Relaxed structures: TiWN

Films of TiWN with (11-20) faces were cut to different thicknesses. Each has the bulk's composition, and bare surfaces. The in-plane lattice was held at the bulk's, and all atoms relaxed.

The (11-20) surface of TiWN (P3m1), 4.5 Å film, relaxed in PBEsol (VASP):
9
Lattice="4.658 0 0 0 5.162 0 0 0 15.9804" pbc="T T F"
N 2.324 2.619 6.521
Ti 1.197 4.164 6.539
W 3.505 1 6.792
Ti 1.141 1.711 7.99
W 3.588 3.49 7.99
N 2.182 5.043 7.99
W 3.505 1 9.188
Ti 1.197 4.164 9.441
N 2.324 2.619 9.459

The (11-20) surface of TiWN (P3m1), 6.0 Å film, relaxed in PBEsol (VASP):
12
Lattice="4.658 0 0 0 5.162 0 0 0 17.4707" pbc="T T F"
N 2.348 2.587 6.538
Ti 1.161 4.158 6.555
W 3.556 1.003 6.799
Ti 1.136 1.671 7.942
N 2.225 5.11 7.945
W 3.548 3.537 7.957
W 3.548 0.956 9.514
N 2.225 2.529 9.525
Ti 1.136 4.252 9.528
W 3.556 3.584 10.672
N 2.348 0.006 10.933
Ti 1.161 1.577 10.916

The (11-20) surface of TiWN (P3m1), 7.5 Å film, relaxed in PBEsol (VASP):
15
Lattice="4.658 0 0 0 5.162 0 0 0 18.9609" pbc="T T F"
N 2.344 2.565 6.489
Ti 1.218 4.165 6.546
W 3.552 0.998 6.786
Ti 1.126 1.71 7.944
W 3.54 3.484 7.979
N 2.245 5.129 7.969
W 3.464 0.878 9.48
N 2.271 2.603 9.48
Ti 1.15 4.292 9.48
Ti 1.126 1.71 11.017
W 3.54 3.484 10.982
N 2.245 5.129 10.992
W 3.552 0.998 12.175
Ti 1.218 4.165 12.414
N 2.344 2.565 12.472
